Relaxed structures: In5Ga3As3Sb5

One point defect at a time was put into In5Ga3As3Sb5: As vacancy (site 3 of 3); In vacancy (site 4 of 5). The perfect cell has 32 atoms. Its lattice was held, and the atoms relaxed.

In5Ga3As3Sb5 (Cm), relaxed in r2SCAN:
{"group": "Cm", "cell": {"a": 28.972, "b": 4.402, "c": 7.632, "beta": 94.93}, "sites": [["As", "2a", 0.0909, 0, 0.025], ["As", "2a", 0.218, 0, 0.4008], ["As", "2a", 0.4777, 0, 0.1562], ["Ga", "2a", 0.0004, 0.5, 0.4856], ["Ga", "2a", 0.005, 0, 0.0131], ["Ga", "2a", 0.1158, 0.5, 0.8843], ["In", "2a", 0.1262, 0, 0.3624], ["In", "2a", 0.2431, 0, 0.7403], ["In", "2a", 0.2488, 0.5, 0.2549], ["In", "2a", 0.3777, 0.5, 0.6298], ["In", "2a", 0.3852, 0, 0.1254], ["Sb", "2a", 0.0917, 0.5, 0.5381], ["Sb", "2a", 0.2076, 0.5, 0.9084], ["Sb", "2a", 0.3409, 0, 0.7869], ["Sb", "2a", 0.3465, 0.5, 0.2787], ["Sb", "2a", 0.4747, 0.5, 0.6601]]}

In5Ga3As3Sb5 (Cm), relaxed in PBEsol:
{"group": "Cm", "cell": {"a": 28.806, "b": 4.386, "c": 7.597, "beta": 94.92}, "sites": [["As", "2a", 0.0219, 0.5, 0.8445], ["As", "2a", 0.282, 0.5, 0.5998], ["As", "2a", 0.409, 0.5, 0.9751], ["Ga", "2a", 0.3853, 0, 0.115], ["Ga", "2a", 0.4954, 0.5, 0.986], ["Ga", "2a", 0.4998, 0, 0.5152], ["In", "2a", 0.1142, 0.5, 0.8742], ["In", "2a", 0.1216, 0, 0.3693], ["In", "2a", 0.2514, 0, 0.7461], ["In", "2a", 0.2574, 0.5, 0.2596], ["In", "2a", 0.374, 0.5, 0.6381], ["Sb", "2a", 0.0245, 0, 0.3391], ["Sb", "2a", 0.1536, 0, 0.7211], ["Sb", "2a", 0.1594, 0.5, 0.2126], ["Sb", "2a", 0.293, 0, 0.0922], ["Sb", "2a", 0.4082, 0, 0.4621]]}

In5Ga3As3Sb5 (Cm), relaxed in r2SCAN+rVV10:
{"group": "Cm", "cell": {"a": 28.84, "b": 4.38, "c": 7.592, "beta": 94.9}, "sites": [["As", "2a", 0.0221, 0.5, 0.8443], ["As", "2a", 0.2818, 0.5, 0.5998], ["As", "2a", 0.4092, 0.5, 0.975], ["Ga", "2a", 0.3845, 0, 0.1152], ["Ga", "2a", 0.4951, 0.5, 0.9869], ["Ga", "2a", 0.4997, 0, 0.5147], ["In", "2a", 0.1144, 0.5, 0.8747], ["In", "2a", 0.1223, 0, 0.3696], ["In", "2a", 0.251, 0, 0.7456], ["In", "2a", 0.2572, 0.5, 0.2598], ["In", "2a", 0.3737, 0.5, 0.6378], ["Sb", "2a", 0.0253, 0, 0.3396], ["Sb", "2a", 0.1534, 0, 0.7213], ["Sb", "2a", 0.1594, 0.5, 0.2125], ["Sb", "2a", 0.2927, 0, 0.0915], ["Sb", "2a", 0.4083, 0, 0.4617]]}

A neutral As vacancy (site 3 of 3) in In5Ga3As3Sb5 (Cm), 32-atom cell, relaxed in r2SCAN:
31
Lattice="-0.6645 -4.4023 7.6025 0.6645 -4.4023 -7.6025 14.4861 2.2011 0.0177" pbc="T T T"
Sb 10.579 -2.59 -5.687
In 7.749 -2.233 -5.664
In 3.984 -4.403 -4.884
As 6.617 -4.405 -4.584
Ga 14.712 -4.406 -3.661
Sb 2.896 -2.188 -3.531
In 10.987 -2.124 -2.895
Sb 13.816 -2.165 -2.539
In 7.107 -4.391 -1.991
Sb 9.918 -4.396 -1.632
Sb 9.982 -0.011 -1.268
Ga 3.403 -6.609 -0.87
Ga 3.338 -2.198 -0.888
Sb 6.034 -6.623 -0.693
Sb 5.983 -2.183 -0.688
Ga 14.464 -6.459 0.101
Ga 0.002 -4.536 0.095
As 2.504 -4.418 0.169
As 2.472 0.012 0.156
In 10.832 -4.4 1.058
As 13.546 -4.396 1.213
In 13.69 0.001 1.231
In 7.07 -2.174 1.929
Sb 9.896 -1.811 1.906
In 3.408 -4.404 2.727
As 6.068 -4.404 3.027
Ga 14.11 -4.392 3.706
Sb 2.2 -2.216 4.08
In 10.286 -2.278 4.706
Sb 13.118 -2.233 5.057
In 6.567 -4.418 5.63

A neutral As vacancy (site 3 of 3) in In5Ga3As3Sb5 (Cm), 32-atom cell, relaxed in PBEsol:
31
Lattice="-0.6604 -4.3863 7.5685 0.6604 -4.3863 -7.5685 14.4027 2.1931 0.018" pbc="T T T"
Sb 10.566 -2.637 -5.709
In 7.736 -2.237 -5.65
In 3.963 -4.392 -4.863
As 6.594 -4.391 -4.57
Ga 14.618 -4.401 -3.652
Sb 2.9 -2.18 -3.509
In 10.921 -2.096 -2.904
Sb 13.74 -2.153 -2.524
In 7.069 -4.369 -1.982
Sb 9.87 -4.375 -1.633
Sb 9.945 -0.003 -1.215
Ga 3.348 -6.589 -0.856
Ga 3.305 -2.19 -0.867
Sb 5.99 -6.595 -0.69
Sb 5.952 -2.17 -0.679
Ga 14.346 -6.456 0.115
Ga 14.382 -2.318 0.128
As 2.48 -4.395 0.184
As 2.436 0 0.165
In 10.766 -4.38 1.068
As 13.457 -4.383 1.22
In 13.424 -0.002 1.222
Sb 9.899 -1.736 1.849
In 7.074 -2.152 1.914
In 3.422 -4.391 2.719
As 6.085 -4.386 3.01
Ga 14.036 -4.375 3.694
Sb 2.19 -2.218 4.058
In 10.222 -2.281 4.659
Sb 13.036 -2.238 5.042
In 6.544 -4.395 5.616

A neutral In vacancy (site 4 of 5) in In5Ga3As3Sb5 (Cm), 32-atom cell, relaxed in r2SCAN:
31
Lattice="-0.6645 -4.4023 7.6025 0.6645 -4.4023 -7.6025 14.4861 2.2011 0.0177" pbc="T T T"
Ga 0.874 -4.398 -7.508
In 7.595 -2.273 -5.706
Sb 10.464 -2.164 -5.453
In 4.203 -4.401 -4.854
As 6.784 -4.408 -4.328
Sb 2.951 -2.232 -3.486
In 11.12 -2.333 -2.724
Sb 13.943 -2.214 -2.564
Sb 9.604 -4.405 -1.583
Sb 9.997 0.006 -1.634
Ga 3.571 -6.572 -0.856
Sb 6.228 -2.549 -0.85
Ga 3.573 -2.224 -0.859
Sb 6.229 -6.261 -0.847
Ga 0.159 -4.401 0.1
As 2.64 -4.399 0.198
As 2.711 0.003 0.183
In 11.079 -4.403 0.839
In 11.051 0.007 0.987
As 13.742 -4.406 1.191
As 13.737 0.007 1.196
In 6.93 -2.141 1.897
Sb 9.804 -2.234 2.148
In 3.437 -4.412 2.768
As 6.071 -4.41 3.064
Ga 14.152 -4.404 3.705
Ga -0.293 -2.196 3.682
Sb 2.315 -2.181 4.117
In 10.473 -2.061 4.876
Sb 13.296 -2.186 5.038
In 6.464 -4.403 5.712

A neutral In vacancy (site 4 of 5) in In5Ga3As3Sb5 (Cm), 32-atom cell, relaxed in PBEsol:
31
Lattice="-0.6604 -4.3863 7.5685 0.6604 -4.3863 -7.5685 14.4027 2.1931 0.018" pbc="T T T"
Ga 0.879 -4.38 -7.471
In 7.542 -2.288 -5.689
Sb 10.396 -2.149 -5.432
In 4.206 -4.381 -4.815
As 6.784 -4.393 -4.227
Sb 2.916 -2.23 -3.465
In 11.032 -2.354 -2.701
Sb 13.853 -2.214 -2.55
Sb 9.422 -4.391 -1.593
Sb 9.939 0.007 -1.635
Sb 6.248 -6.193 -0.869
Sb 6.242 -2.584 -0.873
Ga 3.579 -2.221 -0.853
Ga 3.581 -6.542 -0.843
Ga 0.151 -4.386 0.098
As 2.638 -4.384 0.199
As 2.73 0.004 0.19
In 10.993 -4.386 0.794
In 10.991 0.009 0.984
As 13.652 -4.391 1.168
As 13.667 0.009 1.183
In 6.877 -2.115 1.881
Sb 9.739 -2.231 2.134
In 3.422 -4.401 2.763
As 6.051 -4.398 3.047
Ga 14.031 -4.388 3.681
Ga -0.297 -2.186 3.66
Sb 2.311 -2.17 4.109
In 10.394 -2.023 4.864
Sb 13.216 -2.17 5.023
In 6.424 -4.386 5.697

A neutral In vacancy (site 4 of 5) in In5Ga3As3Sb5 (Cm), 32-atom cell, relaxed in r2SCAN+rVV10:
31
Lattice="-0.6599 -4.3797 7.5635 0.6599 -4.3797 -7.5635 14.4198 2.1899 0.0205" pbc="T T T"
Ga 0.878 -4.375 -7.47
In 7.559 -2.272 -5.68
Sb 10.415 -2.15 -5.425
In 4.198 -4.375 -4.82
As 6.772 -4.386 -4.268
Sb 2.927 -2.222 -3.466
In 11.052 -2.333 -2.701
Sb 13.87 -2.206 -2.548
Sb 9.505 -4.385 -1.576
Sb 9.944 0.006 -1.623
Sb 6.218 -6.208 -0.854
Sb 6.214 -2.555 -0.858
Ga 3.565 -2.213 -0.855
Ga 3.564 -6.534 -0.849
Ga 0.158 -4.379 0.097
As 2.632 -4.376 0.198
As 2.715 0.005 0.186
In 11.025 -4.381 0.821
In 11.007 0.007 0.986
As 13.679 -4.385 1.179
As 13.682 0.008 1.188
In 6.896 -2.121 1.883
Sb 9.76 -2.226 2.136
In 3.426 -4.391 2.757
As 6.052 -4.389 3.048
Ga 14.07 -4.382 3.686
Ga -0.293 -2.185 3.661
Sb 2.309 -2.168 4.1
In 10.414 -2.04 4.86
Sb 13.232 -2.173 5.018
In 6.429 -4.379 5.69
